W2Ru7Pt (P3m1)

This crystal was derived from Mo2Ru7Co (P3m1; itself made from Ru by substitution) by replacing Mo by W, then replacing Co by Pt.

How was it computed?
The geometry is from PBEsol (our DFT code, 420 eV cutoff) under symmetry constraints. Values from the hybrid HSE06 (our DFT code) and the machine-learned potential SevenNet-0 follow a separate relaxation.

Computing times, on virtual CPUs of a shared AMD EPYC server
Method | k-points | One run
PBEsol (our DFT code) | 13×13×2 | 51 s on 1 CPU
v2-sregTM (VASP) | 13×13×2 | not given
r2SCAN (VASP) | 13×13×2 | not given
HSE06 (our DFT code) | 12×12×2 | 50 s on 8 CPUs
SevenNet-0 | n/a | under 1 s on 1 CPU
One run is the wall time to compute the 10-atom cell from scratch, at fixed geometry with those k-points, plus any analysis of its bands, orbitals and charges, which differs between methods.

HSE06 tends to make a metal's bands too wide and its moments too large, so a GGA is often nearer to measurement. The density of states is a broadened average over interpolated bands, and can be 20% or more from the value at the Fermi level itself.

Where are the atoms?
The crystal is trigonal (P3m1). Its primitive cell in extended XYZ format, in Å:
10
Lattice="2.3614 0 -1.3633 -2.3614 0 -1.3633 0 21.7118 0" pbc="T T T"
Pt -0.787 14.123 -1.363
W -0.787 1.106 -1.363
W 0.787 11.87 -1.363
Ru 0.787 3.333 -1.363
Ru -0.787 5.456 -1.363
Ru 0.787 7.536 -1.363
Ru -0.787 9.676 -1.363
Ru 0.787 16.413 -1.363
Ru -0.787 18.464 -1.363
Ru 0.787 20.581 -1.363

What does the calculation predict?
Formation energy (eV/atom): PBEsol gives 0.022, HSE06 gives 0.038, SevenNet-0 gives 0.061
Volume per atom (Å³): PBEsol gives 13.98, HSE06 gives 13.93, SevenNet-0 gives 14.71
Bulk modulus (GPa): SevenNet-0 gives 292
Density of states at E_F (states/eV per atom): PBEsol gives 0.86, HSE06 gives 0.66
Highest phonon at Γ (cm⁻¹): PBEsol gives 263, SevenNet-0 gives 234

It has no band gap in PBEsol, and the states at the Fermi level are mainly Ru d. It has none in HSE06 either.

What is known of its stability?
At 0 K, PBEsol finds no imaginary vibration at the zone centre, though SevenNet-0 finds it unstable, with imaginary vibration in a supercell of 40 atoms (down to 122i cm⁻¹). In PBEsol it is unstable against its elements.